Tetragonal Sr3Ta3Ga2 from first principles

Sr3Ta3Ga2 was derived from Sr3Zr3Ga2 (P-4m2; itself made from Ce3Al by substitution) by replacing Zr by Ti, then replacing Ti by Ta.

The geometry is from PBEsol (GPAW, 550 eV cutoff) under symmetry constraints. Single-point runs followed with r2SCAN+rVV10 (VASP). Values from the machine-learned potential PET-OMat-S follow a separate relaxation.

Computing times, on virtual CPUs of a shared server
Method | k-points | One run
PBEsol (GPAW) | 9×9×5 | 1.8 min on 4 CPUs
r2SCAN+rVV10 (VASP) | 9×9×5 | not given
PET-OMat-S | n/a | under 1 s on 1 CPU
One run is the wall time to compute the 8-atom cell from scratch, at fixed geometry with those k-points, plus any analysis of its bands, orbitals and charges, which differs between methods.

A machine-learned potential finds that this structure, once disturbed, distorts and gains at least 130 meV per atom. The density of states is a broadened average over interpolated bands, and can be 20% or more from the value at the Fermi level itself.

Property | PBEsol | PET-OMat-S | r2SCAN+rVV10
Formation energy (eV/atom) | 0.496 | 0.521 | n/a
Volume per atom (Å³) | 23.23 | 25.09 | n/a
Density of states at E_F (states/eV per atom) | 0.83 | n/a | 0.71

It has no band gap in PBEsol, and the states at the Fermi level are mainly Ta d.

At 0 K, PET-OMat-S finds it unstable, with imaginary vibration in a supercell of 64 atoms (down to 36i cm⁻¹). In PBEsol it is unstable against its elements.

The crystal is tetragonal (P-4m2). Its primitive cell in JSON:
{"lattice_angstrom": [[4.6291, 0.0, 0.0], [0.0, 4.6291, 0.0], [0.0, 0.0, 8.6727]], "species": ["Ga", "Ga", "Sr", "Sr", "Sr", "Ta", "Ta", "Ta"], "fractional": [[0.0, 0.0, 0.0], [0.0, 0.0, 0.5], [0.0, 0.5, 0.2571], [0.5, 0.5, 0.0], [0.5, 0.0, 0.7429], [0.5, 0.0, 0.3104], [0.0, 0.5, 0.6896], [0.5, 0.5, 0.5]]}